Crystal record: LaAg3Si2 (P6/mmm)

This crystal was modelled from LaRu3Si2 (P6/mmm) by replacing Ru by Ag.

Method
PBE: plane-wave DFT (our DFT code), gave the structure
PET-MAD-S 1.6: machine-learned potential, relaxed for itself
PBEsol: plane-wave DFT (VASP), relaxed for itself

Computing times, on virtual CPUs of a shared Intel Xeon (Granite Rapids) server
Method | k-points | One run
PBE (our DFT code) | 8×8×11 | 48 s on 1 CPU
PBEsol (VASP) | 8×8×11 | not given
rSCAN (VASP) | 8×8×11 | not given
PET-MAD-S 1.6 | n/a | under 1 s on 1 CPU
One run is the wall time to compute the 6-atom cell from scratch, at fixed geometry with those k-points, plus any analysis of its bands, orbitals and charges, which differs between methods.

A machine-learned potential finds that this structure, once disturbed, distorts and gains at least 38 meV per atom. The density of states is a broadened average over interpolated bands, and can be 20% or more from the value at the Fermi level itself.

Structure
data_LaAg3Si2
_symmetry_space_group_name_H-M 'P6/mmm'
_symmetry_Int_Tables_number 191
_cell_length_a 5.809
_cell_length_b 5.809
_cell_length_c 4.109
_cell_angle_alpha 90
_cell_angle_beta 90
_cell_angle_gamma 120
loop_
_atom_site_label
_atom_site_fract_x
_atom_site_fract_y
_atom_site_fract_z
Si1 0.3333 0.6667 0
Ag1 0 0.5 0.5
La1 0 0 0

Properties
Property | Method and value
Formation energy (eV/atom) | PBE gives −0.126, PET-MAD-S 1.6 gives −0.101, PBEsol gives −0.186
Volume per atom (Å³) | PBE gives 20.02, PET-MAD-S 1.6 gives 19.71, PBEsol gives 19.03
Bulk modulus (GPa) | PBE gives 86
Density of states at E_F (states/eV per atom) | PBE gives 0.48, PBEsol gives 0.45
Shear modulus (GPa) | PBE gives 35
Highest phonon at Γ (cm⁻¹) | PBE gives 263, PET-MAD-S 1.6 gives 253

It has no band gap in PBE.

Stability
At 0 K, PBE finds no imaginary vibration at the zone centre, though PET-MAD-S 1.6 finds it unstable, with imaginary vibration at the zone centre (down to 58i cm⁻¹).